Computed properties of Ti3Ge4Si2 (C222)

Ti3Ge4Si2 was modelled from Ta3Ge4Si2 (C222; itself made from TaGe2 by substitution) by replacing Ta by Ti.

Structure relaxed by r2SCAN in our DFT code. Also run on that structure: the hybrid HSE06 (our DFT code). Relaxed separately: PBEsol (our DFT code).

Computing times, on virtual CPUs of a shared AMD EPYC server
Method | k-points | One run
r2SCAN (our DFT code) | 7×7×5 | 49 s on 1 CPU
PBEsol (our DFT code) | 7×7×5 | 43 s on 1 CPU
SCAN (GPAW) | 7×7×5 | not given
HSE06 (our DFT code) | 7×7×5 | 2.3 min on 4 CPUs
One run is the wall time to compute the 9-atom cell from scratch, at fixed geometry with those k-points, plus any analysis of its bands, orbitals and charges, which differs between methods.

The resistivity is only the part that phonons cause in a perfect, ordered crystal, by the Boltzmann equation with harmonic phonons and no thermal expansion. In tests, half of 74 compounds measured 1.1 to 2 times r2SCAN's value, or 1.2 to 2.1 times PBEsol's, in part from their defects. A quarter measured more, carbides often several times as much, and a few about a third less than was computed. The mean over directions is the inverse of the mean conductivity, and is near a polycrystal's value. HSE06 tends to make a metal's bands too wide and its moments too large, so a GGA is often nearer to measurement. The density of states is a broadened average over interpolated bands, and can be 20% or more from the value at the Fermi level itself.

data_Ti3Ge4Si2
_symmetry_space_group_name_H-M 'C222'
_symmetry_Int_Tables_number 21
_cell_length_a 4.845
_cell_length_b 8.394
_cell_length_c 6.719
_cell_angle_alpha 90
_cell_angle_beta 90
_cell_angle_gamma 90
loop_
_atom_site_label
_atom_site_fract_x
_atom_site_fract_y
_atom_site_fract_z
Si1 0 0.164 0
Ge1 0.2449 0.0846 0.6698
Ti1 0.25 0.25 0.329
Ti2 0 0.5 0

Property | r2SCAN | HSE06 | PBEsol
Formation energy (eV/atom) | −0.411 | n/a | −0.546
Volume per atom (Å³) | 15.18 | n/a | 14.91
Resistivity from phonons at 300 K (mean over directions), in μΩ cm | 17.9 | n/a | 16.8
Bulk modulus (GPa) | n/a | n/a | 136
Density of states at E_F (states/eV per atom) | 0.41 | 0.34 | 0.44

It has no band gap in r2SCAN, and the states at the Fermi level are mainly Ti d. It has none in HSE06 either.

At 0 K, r2SCAN finds no imaginary vibration in a supercell of 162 atoms.